Computed properties of LiBiSn2O6 (R3)

This crystal was derived from LiBiTi2O6 (R3) by replacing Ti by Hf, then replacing Hf by Sn.

Structure relaxed by PBEsol in the program Quantum ESPRESSO. Also run on that structure: the hybrid HSE06@PBE (GPAW). Relaxed separately: the machine-learned potential SevenNet-0.

Computing times, on virtual CPUs of a shared server
Method | k-points | One run
PBEsol (Quantum ESPRESSO) | 6×6×6 | 2 min on 8 CPUs
r2SCAN (VASP) | 6×6×6 | not given
HSE06@PBE (GPAW) | 3×3×3 | not given
SevenNet-0 | n/a | under 1 s on 1 CPU
One run is the wall time to compute the 10-atom cell from scratch, at fixed geometry with those k-points, plus any analysis of its bands, orbitals and charges, which differs between methods.

The HSE06@PBE k-mesh misses a band edge, which was reached by a step of 0.10 eV along the PBEsol bands. Spin-orbit coupling is left out of the properties listed below, though the crystal holds Bi.

The crystal is trigonal (R3). Its primitive cell in JSON:
{"lattice_angstrom": [[0.0, -3.221, -4.682], [-2.7894, 1.6105, -4.682], [2.7894, 1.6105, -4.682]], "species": ["Li", "O", "O", "O", "O", "O", "O", "Sn", "Sn", "Bi"], "fractional": [[0.6988, 0.6988, 0.6988], [0.6537, 0.277, 0.835], [0.277, 0.835, 0.6537], [0.835, 0.6537, 0.277], [0.1341, 0.3546, 0.7837], [0.7837, 0.1341, 0.3546], [0.3546, 0.7837, 0.1341], [0.9915, 0.9915, 0.9915], [0.4895, 0.4895, 0.4895], [0.2164, 0.2164, 0.2164]]}

Property | PBEsol | HSE06@PBE | SevenNet-0
Band gap (eV) | 1.94 | 3.01 | n/a
Formation energy (eV/atom) | −1.587 | n/a | −1.591
Volume per atom (Å³) | 12.62 | n/a | 13.01
Bulk modulus (GPa) | n/a | n/a | 105

In PBEsol the gap is indirect; the valence edge is mainly O p; the conduction edge is mainly O p and Sn s.

At 0 K, SevenNet-0 finds no imaginary vibration in a supercell of 80 atoms.